Relaxed structures: SnSi3Ge4

Biaxial strain was applied to SnSi3Ge4 in the (001) plane. Positive strain is tensile. The atoms and the rest of the lattice relaxed, so that the only stress is the imposed one.

SnSi3Ge4 (Pmm2), relaxed in PBE (GPAW):
{"group": "Pmm2", "cell": {"a": 4.064, "b": 8.146, "c": 5.747}, "sites": [["Ge", "1c", 0.5, 0, 0.7606], ["Ge", "1d", 0.5, 0.5, 0.714], ["Ge", "2g", 0, 0.2333, 0.2616], ["Si", "1a", 0, 0, 0.0021], ["Si", "2h", 0.5, 0.2406, 0.5002], ["Sn", "1b", 0, 0.5, 0.9995]]}

SnSi3Ge4 (Pmm2), relaxed in LDA (VASP):
{"group": "Pmm2", "cell": {"a": 3.999, "b": 8.015, "c": 5.651}, "sites": [["Ge", "1c", 0.5, 0, 0.7605], ["Ge", "1d", 0.5, 0.5, 0.7136], ["Ge", "2g", 0, 0.2332, 0.2619], ["Si", "1a", 0, 0, 0.0016], ["Si", "2h", 0.5, 0.2406, 0.5003], ["Sn", "1b", 0, 0.5, 0.0001]]}

SnSi3Ge4 (Pmm2), -1% biaxial strain in the (001) plane, relaxed in PBE (GPAW):
{"group": "Pmm2", "cell": {"a": 4.023, "b": 8.064, "c": 5.79}, "sites": [["Ge", "1c", 0.5, 0, 0.7607], ["Ge", "1d", 0.5, 0.5, 0.7138], ["Ge", "2g", 0, 0.2333, 0.2617], ["Si", "1a", 0, 0, 0.0021], ["Si", "2h", 0.5, 0.2404, 0.5003], ["Sn", "1b", 0, 0.5, 0.9995]]}

SnSi3Ge4 (Pmm2), +1% biaxial strain in the (001) plane, relaxed in PBE (GPAW):
{"group": "Pmm2", "cell": {"a": 4.104, "b": 8.227, "c": 5.704}, "sites": [["Ge", "1c", 0.5, 0, 0.7605], ["Ge", "1d", 0.5, 0.5, 0.7141], ["Ge", "2g", 0, 0.2334, 0.2616], ["Si", "1a", 0, 0, 0.0022], ["Si", "2h", 0.5, 0.2409, 0.5002], ["Sn", "1b", 0, 0.5, 0.9996]]}

SnSi3Ge4 (Pmm2), +2% biaxial strain in the (001) plane, relaxed in PBE (GPAW):
{"group": "Pmm2", "cell": {"a": 4.145, "b": 8.309, "c": 5.66}, "sites": [["Ge", "1c", 0.5, 0, 0.7603], ["Ge", "1d", 0.5, 0.5, 0.7142], ["Ge", "2g", 0, 0.2334, 0.2616], ["Si", "1a", 0, 0, 0.0022], ["Si", "2h", 0.5, 0.2411, 0.5002], ["Sn", "1b", 0, 0.5, 0.9996]]}

SnSi3Ge4 (Pmm2), +2% biaxial strain in the (001) plane, relaxed in LDA (VASP):
{"group": "Pmm2", "cell": {"a": 4.078, "b": 8.176, "c": 5.555}, "sites": [["Ge", "1c", 0.5, 0, 0.7602], ["Ge", "1d", 0.5, 0.5, 0.7137], ["Ge", "2g", 0, 0.2334, 0.2619], ["Si", "1a", 0, 0, 0.0016], ["Si", "2h", 0.5, 0.2411, 0.5003], ["Sn", "1b", 0, 0.5, 0.0002]]}

SnSi3Ge4 (Pmm2), +2% biaxial strain in the (001) plane, relaxed in r2SCAN (GPAW):
{"group": "Pmm2", "cell": {"a": 4.1, "b": 8.218, "c": 5.604}, "sites": [["Ge", "1c", 0.5, 0, 0.7602], ["Ge", "1d", 0.5, 0.5, 0.715], ["Ge", "2g", 0, 0.2338, 0.2613], ["Si", "1a", 0, 0, 0.0022], ["Si", "2h", 0.5, 0.2413, 0.5002], ["Sn", "1b", 0, 0.5, 0.9996]]}

SnSi3Ge4 (Pmm2), +2% biaxial strain in the (001) plane, other dimensions held, relaxed in PBE (GPAW):
{"group": "Pmm2", "cell": {"a": 4.145, "b": 8.309, "c": 5.747}, "sites": [["Ge", "1c", 0.5, 0, 0.7604], ["Ge", "1d", 0.5, 0.5, 0.7147], ["Ge", "2g", 0, 0.2335, 0.2614], ["Si", "1a", 0, 0, 0.0027], ["Si", "2h", 0.5, 0.241, 0.5002], ["Sn", "1b", 0, 0.5, 0.9991]]}
